Relaxed structures: ScIn2AlO6

The amount of Ge in ScIn2AlO6 was varied, by putting it in place of one In atom (site 1 of 2) in cells of 40 and 20 atoms. In each cell the atoms and the lattice relaxed.

Ge substituting for In (site 1 of 2) in ScIn2AlO6 (R3), 12.5% Ge, spin-polarized, relaxed in PBEsol (Quantum ESPRESSO):
{"group": "R3", "cell": {"a": 10.511, "c": 14.086}, "sites": [["Al", "3a", 0, 0, 0.3487], ["Al", "9b", 0.1646, 0.335, 0.6815], ["Ge", "3a", 0, 0, 0.8684], ["In", "3a", 0, 0, 0.1368], ["In", "9b", 0.1662, 0.3351, 0.1929], ["In", "9b", 0.1674, 0.8306, 0.4684], ["O", "9b", 0.0005, 0.8568, 0.2574], ["O", "9b", 0.0033, 0.1888, 0.0809], ["O", "9b", 0.0184, 0.1679, 0.7429], ["O", "9b", 0.0224, 0.6669, 0.7459], ["O", "9b", 0.0262, 0.3378, 0.589], ["O", "9b", 0.0273, 0.8321, 0.5894], ["O", "9b", 0.1688, 0.021, 0.4133], ["O", "9b", 0.175, 0.1548, 0.9238], ["Sc", "3a", 0, 0, 0.6512], ["Sc", "9b", 0.1666, 0.8325, 0.9796]]}

Ge substituting for In (site 1 of 2) in ScIn2AlO6 (R3), 25% Ge, spin-polarized, relaxed in PBEsol (Quantum ESPRESSO):
20
Lattice="-2.6207 4.5391 0 2.6207 4.5391 0 0 -3.0261 -9.3694" pbc="T T T"
Al 0 0 -9.183
O 0.673 1.496 -8.244
O -1.662 3.208 -8.244
O 0.988 4.374 -8.244
In 0 6.052 -7.473
Ge 0 3.026 -6.592
O -1.077 1.623 -5.758
O 1.754 2.795 -5.758
O -0.676 4.66 -5.758
Sc 0 0 -5.002
Al 0 6.052 -4.444
O 0.962 1.3 -3.588
O -1.976 3.056 -3.588
O 1.014 4.722 -3.588
In 0 3.026 -2.783
In 0 0 -1.958
O -0.778 1.74 -1.094
O 1.503 2.996 -1.094
O -0.725 4.343 -1.094
Sc 0 6.052 -0.204
